Relaxed structures: MgRhF6

The Mg and Rh atoms of MgRhF6 were arranged in different patterns on the sites that they share. All patterns used one cell of 24 atoms with 6 of these sites, and the atoms and the lattice relaxed.

MgRhF6 (R-3), spin-polarized, relaxed in r2SCAN (VASP):
{"group": "R-3", "cell": {"a": 4.965, "c": 13.551}, "sites": [["F", "18f", 0.0077, 0.6408, 0.2494], ["Mg", "3a", 0, 0, 0], ["Rh", "3b", 0, 0, 0.5]]}

MgRhF6 (R-3), spin-polarized, relaxed in PBEsol (Quantum ESPRESSO):
{"group": "R-3", "cell": {"a": 5.079, "c": 13.505}, "sites": [["F", "18f", 0.0085, 0.3801, 0.2488], ["Mg", "3a", 0, 0, 0], ["Rh", "3b", 0, 0, 0.5]]}

MgRhF6 (P3), spin-polarized, relaxed in PBEsol (Quantum ESPRESSO):
{"group": "P3", "cell": {"a": 5.097, "c": 13.439}, "sites": [["F", "3d", 0.008, 0.6289, 0.0879], ["F", "3d", 0.0237, 0.3315, 0.2504], ["F", "3d", 0.0445, 0.7184, 0.7567], ["F", "3d", 0.3243, 0.043, 0.918], ["F", "3d", 0.3264, 0.2873, 0.4106], ["F", "3d", 0.3573, 0.0003, 0.5838], ["Mg", "1b", "1/3", "2/3", 0.6514], ["Mg", "1c", "2/3", "1/3", 0.0028], ["Mg", "1c", "2/3", "1/3", 0.5156], ["Rh", "1a", 0, 0, 0.3336], ["Rh", "1a", 0, 0, 0.8345], ["Rh", "1b", "1/3", "2/3", 0.1698]]}

MgRhF6 (P-3), spin-polarized, relaxed in PBEsol (Quantum ESPRESSO) (doubtful):
{"group": "P-3", "cell": {"a": 5.045, "c": 13.516}, "sites": [["F", "6g", 0.0059, 0.3769, 0.7412], ["F", "6g", 0.0147, 0.3154, 0.0893], ["F", "6g", 0.0199, 0.6842, 0.5801], ["Mg", "1a", 0, 0, 0], ["Mg", "2d", "1/3", "2/3", 0.1495], ["Rh", "1b", 0, 0, 0.5], ["Rh", "2d", "1/3", "2/3", 0.6647]]}
